Hexagonal U2NiAgSn2 from first principles

U2NiAgSn2 was modelled from U2NiZnSn2 (P-6m2; itself made from UCuSn by substitution) by replacing Zn by Ag.

The geometry is from PBEsol (our DFT code, 420 eV cutoff) under symmetry constraints. Single-point runs followed with the hybrid HSE06 (our DFT code).

Computing times, on virtual CPUs of a shared AMD EPYC server
Method | k-points | One run
PBEsol (our DFT code) | 9×9×6 | 2.5 min on 1 CPU
r2SCAN+SOC (VASP) | 9×9×6 | not given
r2SCAN (VASP) | 9×9×6 | not given
HSE06 (our DFT code) | 7×7×5 | 3.5 min on 16 CPUs
One run is the wall time to compute the 6-atom cell from scratch, at fixed geometry with those k-points, plus any analysis of its bands, orbitals and charges, which differs between methods.

In compounds of U, Np and Pu the orbital moment opposes the spin and is usually the larger, so a spin moment doesn't compare with a measured moment. Several 5f metals to which DFT gives moments, such as δ-Pu and UAl2, really have no magnetic order. Spin-orbit coupling is strong in a 5f shell, and a method leaves it out unless its name or settings say otherwise. Spin-orbit coupling splits 5f bands by about 1 eV, so the gaps, masses and densities of states of a method without it are rough. PBEsol: Without a Hubbard U, the 5f levels lie too near the Fermi level, and PBEsol's volumes for magnetic 5f compounds are typically 4 to 5% below the measured ones. HSE06: A partly filled 5f shell can settle in one of several states, which need not be the lowest, nor the same in every cell. HSE06 tends to make a metal's bands too wide and its moments too large, so a GGA is often nearer to measurement. The density of states is a broadened average over interpolated bands, and can be 20% or more from the value at the Fermi level itself. Bulk U2NiAgSn2 was computed with parallel spins. At its relaxed geometry under PBEsol, the lower of two antiparallel starts ends within 15 meV per magnetic atom, so the true order is left open.

data_U2NiAgSn2
_symmetry_space_group_name_H-M 'P-6m2'
_symmetry_Int_Tables_number 187
_cell_length_a 4.866
_cell_length_b 4.866
_cell_length_c 5.785
_cell_angle_alpha 90
_cell_angle_beta 90
_cell_angle_gamma 120
loop_
_atom_site_label
_atom_site_fract_x
_atom_site_fract_y
_atom_site_fract_z
Ni1 0.3333 0.6667 0.5
Ag1 0.6667 0.3333 0
Sn1 0.6667 0.3333 0.5
Sn2 0.3333 0.6667 0
U1 0 0 0.2762

Property | PBEsol | HSE06
Formation energy (eV/atom) | −0.045 | n/a
Spin moment per atom (μB) | 0.86 | 0.90
Volume per atom (Å³) | 19.77 | n/a
Density of states at E_F (states/eV per atom) | 1.51 | 0.43

It has no band gap in PBEsol, and the states at the Fermi level are mainly U f. It has none in HSE06 either. SOGGA11 in the program VASP disagrees on the spin moment per atom, giving 0.00 μB. r2SCAN in the program VASP disagrees on the formation energy, giving −0.178 eV/atom.

At 0 K, the machine-learned potential PET-OMat-S finds no imaginary vibration in a supercell of 48 atoms.